Relaxed structures: CmO2

Biaxial strain was applied to CmO2 in the (111) plane. Positive strain is tensile. The atoms and the rest of the lattice relaxed, so that the only stress is the imposed one.

CmO2 (Fm-3m), spin-polarized, relaxed in PBEsol (VASP):
{"group": "Fm-3m", "cell": {"a": 5.352}, "sites": [["Cm", "4a", 0, 0, 0], ["O", "8c", 0.25, 0.25, 0.25]]}

CmO2 (Fm-3m), spin-polarized, relaxed in r2SCAN (VASP):
{"group": "Fm-3m", "cell": {"a": 5.41}, "sites": [["Cm", "4a", 0, 0, 0], ["O", "8c", 0.25, 0.25, 0.25]]}

CmO2 (Fm-3m), -0.5% biaxial strain in the (111) plane, spin-polarized, relaxed in PBEsol (VASP):
{"group": "R-3m", "cell": {"a": 3.766, "c": 9.33}, "sites": [["Cm", "3a", 0, 0, 0], ["O", "6c", 0, 0, 0.2497]]}

CmO2 (Fm-3m), -0.5% biaxial strain in the (111) plane, spin-polarized, relaxed in r2SCAN (VASP):
{"group": "R-3m", "cell": {"a": 3.806, "c": 9.43}, "sites": [["Cm", "3a", 0, 0, 0], ["O", "6c", 0, 0, 0.2498]]}

CmO2 (Fm-3m), -1% biaxial strain in the (111) plane, spin-polarized, relaxed in PBEsol (VASP):
{"group": "R-3m", "cell": {"a": 3.747, "c": 9.389}, "sites": [["Cm", "3a", 0, 0, 0], ["O", "6c", 0, 0, 0.2494]]}

CmO2 (Fm-3m), -1% biaxial strain in the (111) plane, spin-polarized, relaxed in r2SCAN (VASP):
{"group": "R-3m", "cell": {"a": 3.787, "c": 9.489}, "sites": [["Cm", "3a", 0, 0, 0], ["O", "6c", 0, 0, 0.2496]]}

CmO2 (Fm-3m), -1.5% biaxial strain in the (111) plane, spin-polarized, relaxed in PBEsol (VASP):
{"group": "R-3m", "cell": {"a": 3.728, "c": 9.447}, "sites": [["Cm", "3a", 0, 0, 0], ["O", "6c", 0, 0, 0.2491]]}

CmO2 (Fm-3m), -1.5% biaxial strain in the (111) plane, spin-polarized, relaxed in r2SCAN (VASP):
{"group": "R-3m", "cell": {"a": 3.768, "c": 9.546}, "sites": [["Cm", "3a", 0, 0, 0], ["O", "6c", 0, 0, 0.2493]]}

CmO2 (Fm-3m), -1.5% biaxial strain in the (111) plane, other dimensions held, spin-polarized, relaxed in PBEsol (VASP):
{"group": "R-3m", "cell": {"a": 3.728, "c": 9.27}, "sites": [["Cm", "3a", 0, 0, 0], ["O", "6c", 0, 0, 0.2495]]}

CmO2 (Fm-3m), -1.5% biaxial strain in the (111) plane, other dimensions held, spin-polarized, relaxed in r2SCAN (VASP):
{"group": "R-3m", "cell": {"a": 3.768, "c": 9.37}, "sites": [["Cm", "3a", 0, 0, 0], ["O", "6c", 0, 0, 0.2497]]}
